Relaxed structures: MgCN2

Films of MgCN2 with (10-10) faces were cut to different thicknesses. Each has the bulk's composition, and bare surfaces. The in-plane lattice was held at the bulk's, and all atoms relaxed.

The (10-10) surface of MgCN2 (R-3m), 4.7 Å film, relaxed in r2SCAN:
20
Lattice="14.1254 0 0 0 3.2641 0 0 0 16.7659" pbc="T T F"
Mg 4.559 1.632 6.48
N 3.592 0 6.743
N 12.845 1.632 6.76
C 11.666 1.632 6.857
C 2.34 0 7.048
N 10.399 1.632 7.024
N 1.226 0 7.416
Mg 9.688 0 7.814
N 5.958 1.632 7.867
Mg 0 1.632 8.383
C 7.063 1.632 8.383
N 8.167 1.632 8.899
Mg 4.437 0 8.952
N 12.899 0 9.349
C 11.786 0 9.718
N 3.726 1.632 9.742
C 2.46 1.632 9.909
N 10.533 0 10.023
N 1.28 1.632 10.006
Mg 9.567 1.632 10.286

The (10-10) surface of MgCN2 (R-3m), 4.7 Å film, relaxed in PBEsol:
20
Lattice="14.1458 0 0 0 3.2614 0 0 0 16.7659" pbc="T T F"
Mg 4.573 1.631 6.464
N 3.601 0 6.732
N 12.872 1.631 6.765
C 11.686 1.631 6.867
C 2.347 0 7.047
N 10.415 1.631 7.031
N 1.228 0 7.423
Mg 9.699 0 7.829
N 5.961 1.631 7.867
Mg 0 1.631 8.383
C 7.073 1.631 8.383
Mg 4.447 0 8.937
N 8.184 1.631 8.899
N 12.917 0 9.343
C 11.799 0 9.719
N 3.731 1.631 9.735
C 2.46 1.631 9.899
N 10.545 0 10.034
N 1.274 1.631 10.001
Mg 9.573 1.631 10.302

The (10-10) surface of MgCN2 (R-3m), 4.7 Å film, relaxed in r2SCAN+rVV10:
20
Lattice="14.1209 0 0 0 3.2486 0 0 0 16.7659" pbc="T T F"
Mg 4.566 1.624 6.467
N 3.594 0 6.751
N 12.843 1.624 6.761
C 11.664 1.624 6.86
N 10.398 1.624 7.029
C 2.341 0 7.053
N 1.228 0 7.421
Mg 9.681 0 7.825
N 5.956 1.624 7.865
Mg 0 1.624 8.383
C 7.06 1.624 8.383
Mg 4.44 0 8.941
N 8.164 1.624 8.901
N 12.893 0 9.345
C 11.78 0 9.712
N 3.723 1.624 9.737
C 2.457 1.624 9.906
N 10.527 0 10.015
N 1.277 1.624 10.005
Mg 9.555 1.624 10.299

The (10-10) surface of MgCN2 (R-3m), 5.6 Å film, relaxed in r2SCAN:
24
Lattice="14.1254 0 0 0 3.2641 0 0 0 17.7074" pbc="T T F"
N 12.479 1.632 5.461
C 11.359 1.632 5.91
N 10.22 1.632 6.419
Mg 13.629 1.632 7.014
N 1.028 0 7.315
C 2.247 0 7.333
N 3.47 0 7.425
Mg 9.471 0 7.36
Mg 4.272 1.632 8.261
N 8.262 1.632 8.343
N 12.847 0 8.472
C 7.135 1.632 8.773
C 11.698 0 8.934
N 5.987 1.632 9.235
Mg 0.436 0 9.447
N 10.572 0 9.364
N 1.239 1.632 10.282
Mg 9.362 1.632 10.347
C 2.462 1.632 10.374
N 3.681 1.632 10.393
Mg 5.205 0 10.693
N 8.614 0 11.288
C 7.474 0 11.797
N 6.354 0 12.247

The (10-10) surface of MgCN2 (R-3m), 5.6 Å film, relaxed in PBEsol:
24
Lattice="14.1458 0 0 0 3.2614 0 0 0 17.7074" pbc="T T F"
N 12.49 1.631 5.43
C 11.37 1.631 5.898
N 10.229 1.631 6.418
Mg 13.644 1.631 6.985
N 1.023 0 7.287
C 2.247 0 7.332
N 3.474 0 7.447
Mg 9.481 0 7.361
Mg 4.281 1.631 8.291
N 8.277 1.631 8.342
N 12.86 0 8.441
C 7.151 1.631 8.791
C 11.71 0 8.916
N 6.001 1.631 9.266
Mg 0.435 0 9.416
N 10.584 0 9.365
N 1.241 1.631 10.26
Mg 9.38 1.631 10.346
C 2.468 1.631 10.375
N 3.693 1.631 10.421
Mg 5.217 0 10.722
N 8.632 0 11.29
C 7.491 0 11.809
N 6.371 0 12.277

The (10-10) surface of MgCN2 (R-3m), 5.6 Å film, relaxed in r2SCAN+rVV10:
24
Lattice="14.1209 0 0 0 3.2486 0 0 0 17.7074" pbc="T T F"
N 12.489 1.624 5.46
C 11.371 1.624 5.916
N 10.234 1.624 6.431
Mg 13.627 1.624 7.021
N 1.028 0 7.328
C 2.248 0 7.337
N 3.471 0 7.417
Mg 9.472 0 7.365
Mg 4.277 1.624 8.257
N 8.262 1.624 8.337
N 12.839 0 8.471
C 7.137 1.624 8.771
C 11.691 0 8.936
N 5.989 1.624 9.236
N 10.566 0 9.371
Mg 0.43 0 9.45
N 1.236 1.624 10.29
Mg 9.356 1.624 10.342
C 2.459 1.624 10.371
N 3.679 1.624 10.379
Mg 5.201 0 10.687
N 8.594 0 11.276
C 7.457 0 11.792
N 6.339 0 12.248

The (10-10) surface of MgCN2 (R-3m), 6.6 Å film, relaxed in r2SCAN:
28
Lattice="14.1254 0 0 0 3.2641 0 0 0 18.6489" pbc="T T F"
N 10.433 1.632 6.318
C 11.671 1.632 6.447
N 12.865 1.632 6.609
Mg 4.593 1.632 6.777
N 3.605 0 7.315
Mg 9.629 0 7.328
C 2.355 0 7.524
N 1.203 0 7.786
N 8.269 1.632 8.086
C 7.082 1.632 8.237
Mg 13.965 1.632 8.285
N 5.837 1.632 8.384
N 10.552 0 9.233
Mg 4.708 0 9.324
C 11.771 0 9.324
N 12.99 0 9.416
N 3.58 1.632 10.265
C 2.335 1.632 10.412
Mg 9.578 1.632 10.364
N 1.148 1.632 10.562
N 8.214 0 10.863
C 7.062 0 11.124
N 5.812 0 11.334
Mg 13.913 0 11.321
Mg 4.824 1.632 11.872
N 10.677 1.632 12.04
C 11.872 1.632 12.202
N 13.109 1.632 12.331

The (10-10) surface of MgCN2 (R-3m), 6.6 Å film, relaxed in PBEsol:
28
Lattice="14.1458 0 0 0 3.2614 0 0 0 18.6489" pbc="T T F"
N 10.439 1.631 6.291
C 11.679 1.631 6.459
N 12.876 1.631 6.651
Mg 4.605 1.631 6.776
N 3.611 0 7.321
Mg 9.642 0 7.31
C 2.358 0 7.539
N 1.2 0 7.806
N 8.293 1.631 8.088
C 7.098 1.631 8.239
Mg 13.988 1.631 8.32
N 5.849 1.631 8.385
N 10.565 0 9.207
Mg 4.715 0 9.324
C 11.788 0 9.324
N 13.011 0 9.442
N 3.582 1.631 10.264
Mg 9.588 1.631 10.329
C 2.332 1.631 10.41
N 1.137 1.631 10.561
N 8.231 0 10.843
C 7.072 0 11.11
N 5.819 0 11.327
Mg 13.935 0 11.339
Mg 4.826 1.631 11.873
N 10.701 1.631 11.998
C 11.897 1.631 12.19
N 13.137 1.631 12.358

The (10-10) surface of MgCN2 (R-3m), 6.6 Å film, relaxed in r2SCAN+rVV10:
28
Lattice="14.1209 0 0 0 3.2486 0 0 0 18.6489" pbc="T T F"
N 10.442 1.624 6.314
C 11.678 1.624 6.459
N 12.871 1.624 6.634
Mg 4.606 1.624 6.779
N 3.612 0 7.324
Mg 9.63 0 7.322
C 2.364 0 7.541
N 1.213 0 7.811
N 8.275 1.624 8.085
C 7.087 1.624 8.241
Mg 13.969 1.624 8.311
N 5.844 1.624 8.392
N 10.549 0 9.22
Mg 4.707 0 9.324
C 11.767 0 9.324
N 12.985 0 9.429
N 3.57 1.624 10.257
Mg 9.566 1.624 10.338
C 2.327 1.624 10.408
N 1.139 1.624 10.563
N 8.201 0 10.837
C 7.05 0 11.108
N 5.802 0 11.325
Mg 13.905 0 11.327
Mg 4.808 1.624 11.87
N 10.664 1.624 12.015
C 11.857 1.624 12.19
N 13.093 1.624 12.335

The (10-10) surface of MgCN2 (R-3m), 7.5 Å film, relaxed in r2SCAN:
32
Lattice="14.1254 0 0 0 3.2641 0 0 0 19.5904" pbc="T T F"
Mg 4.505 1.632 6.62
N 10.287 1.632 6.742
C 11.551 1.632 6.688
N 12.743 1.632 6.682
N 3.518 0 6.825
C 2.289 0 7.157
N 1.173 0 7.535
Mg 9.667 0 7.685
N 5.852 1.632 8.044
Mg 13.991 1.632 8.241
C 7.051 1.632 8.36
N 8.209 1.632 8.687
Mg 4.694 0 9.182
N 12.985 0 9.433
C 11.792 0 9.575
N 10.553 0 9.727
N 3.572 1.632 9.863
C 2.333 1.632 10.015
N 1.14 1.632 10.158
Mg 9.431 1.632 10.408
N 5.916 0 10.903
C 7.074 0 11.231
Mg 0.134 0 11.349
N 8.273 0 11.546
Mg 4.459 1.632 11.905
N 12.953 1.632 12.055
C 11.836 1.632 12.433
N 3.839 0 12.848
N 10.607 1.632 12.766
N 1.382 0 12.909
C 2.574 0 12.903
Mg 9.621 0 12.97

The (10-10) surface of MgCN2 (R-3m), 7.5 Å film, relaxed in PBEsol:
32
Lattice="14.1458 0 0 0 3.2614 0 0 0 19.5904" pbc="T T F"
Mg 4.595 1.631 6.553
N 10.334 1.631 6.743
C 11.595 1.631 6.689
N 12.799 1.631 6.671
N 3.601 0 6.984
C 2.353 0 7.25
N 1.208 0 7.566
Mg 9.653 0 7.731
N 5.883 1.631 8.072
Mg 14.045 1.631 8.261
C 7.088 1.631 8.373
N 8.265 1.631 8.675
Mg 4.68 0 9.123
N 13.02 0 9.407
C 11.818 0 9.554
N 10.578 0 9.709
N 3.568 1.631 9.882
C 2.328 1.631 10.036
N 1.126 1.631 10.183
Mg 9.466 1.631 10.468
N 5.881 0 10.915
C 7.058 0 11.217
Mg 0.1 0 11.329
N 8.263 0 11.518
Mg 4.493 1.631 11.86
N 12.938 1.631 12.024
C 11.793 1.631 12.341
N 10.545 1.631 12.606
N 3.812 0 12.847
N 1.346 0 12.919
C 2.551 0 12.901
Mg 9.551 0 13.038

The (10-10) surface of MgCN2 (R-3m), 7.5 Å film, relaxed in r2SCAN+rVV10:
32
Lattice="14.1209 0 0 0 3.2486 0 0 0 19.5904" pbc="T T F"
Mg 4.588 1.624 6.556
C 11.583 1.624 6.691
N 12.78 1.624 6.665
N 10.327 1.624 6.759
N 3.594 0 6.994
C 2.349 0 7.253
N 1.211 0 7.568
Mg 9.635 0 7.737
N 5.877 1.624 8.071
Mg 14.02 1.624 8.26
C 7.075 1.624 8.374
N 8.244 1.624 8.682
Mg 4.671 0 9.122
N 12.991 0 9.402
C 11.796 0 9.551
N 10.562 0 9.709
N 3.559 1.624 9.882
C 2.325 1.624 10.04
N 1.13 1.624 10.189
Mg 9.45 1.624 10.468
N 5.877 0 10.908
C 7.046 0 11.216
Mg 0.101 0 11.33
N 8.244 0 11.519
Mg 4.486 1.624 11.853
N 12.91 1.624 12.023
C 11.772 1.624 12.337
N 10.526 1.624 12.597
N 3.793 0 12.831
N 1.341 0 12.925
C 2.538 0 12.9
Mg 9.533 0 13.035
